Trigonal AgLi2IrH6 from first principles

This crystal was built from NaLi2IrH6 (P-3m1) by replacing Na by Ag.

How was it computed?
The geometry is from HSE06 (VASP, 520 eV cutoff) under symmetry constraints. Values from r2SCAN (VASP) follow a separate relaxation.

Computing times, on virtual CPUs of a shared Intel Xeon server
Method | k-points | One run
HSE06 (VASP) | 6×6×4 | not given
r2SCAN (VASP) | 6×6×4 | not given
rSCAN (Quantum ESPRESSO) | 6×6×4 | 2.8 min on 2 CPUs
DSH (VASP) | 3×3×2 | not given
RPA@r2SCAN (VASP) | n/a | not given
One run is the wall time to compute the 10-atom cell from scratch, at fixed geometry with those k-points, plus any analysis of its bands, orbitals and charges, which differs between methods. One run of DSH (VASP) leaves out the run for its permittivity. Semilocal runs correct the energies, forces and stresses of HSE06 (VASP) for a coarse k-mesh, and a single run's time leaves them out. The RPA's time for a cell covers about twenty starts of its program, on the primitive cell and several k-meshes, which count as one run.

A machine-learned potential finds that this structure, once disturbed, distorts and gains at least 7 meV per atom. Spin-orbit coupling is left out of the properties listed below, though the crystal holds Ir.

Where are the atoms?
The crystal is trigonal (P-3m1). Its primitive cell in POSCAR format:
AgLi2IrH6
1.0
4.7817 0 0
-2.3909 4.1411 0
0 0 5.4414
H Li Ag Ir
6 2 1 1
Direct
0.1645 0.8355 0.6774
0.8355 0.1645 0.3226
0.1645 0.3289 0.6774
0.8355 0.6711 0.3226
0.6711 0.8355 0.6774
0.3289 0.1645 0.3226
0.3333 0.6667 0.4111
0.6667 0.3333 0.5889
0 0 0
0 0 0.5

What does the calculation predict?
Property | HSE06 | r2SCAN
Band gap (eV) | 3.10 | 2.23
Formation energy (eV/atom) | −0.358 | −0.323
Volume per atom (Å³) | 10.77 | 10.61
Harmonic-mean electron mass (m_e) | n/a | 0.488

In HSE06 the gap is indirect; the valence edge is mainly H s, Ag d and Ir p; the conduction edge is mainly Ir d. The hybrid DSH in the program VASP disagrees on the band gap, giving 4.19 eV. Local-orbital LDA in the program SIESTA disagrees on the band gap, giving 1.31 eV.

What is known of its stability?
At 0 K, PBEsol in the program Quantum ESPRESSO finds it unstable, with imaginary vibration at the zone centre (down to 197i cm⁻¹). The RPA's numerical error is about 5 meV per atom in a crystal with a clear gap and 15 in one without, or at times three times that, so it doesn't resolve smaller differences. In RPA@r2SCAN (VASP), at the HSE06 geometry, this crystal's formation energy from the elements is −0.226 eV/atom.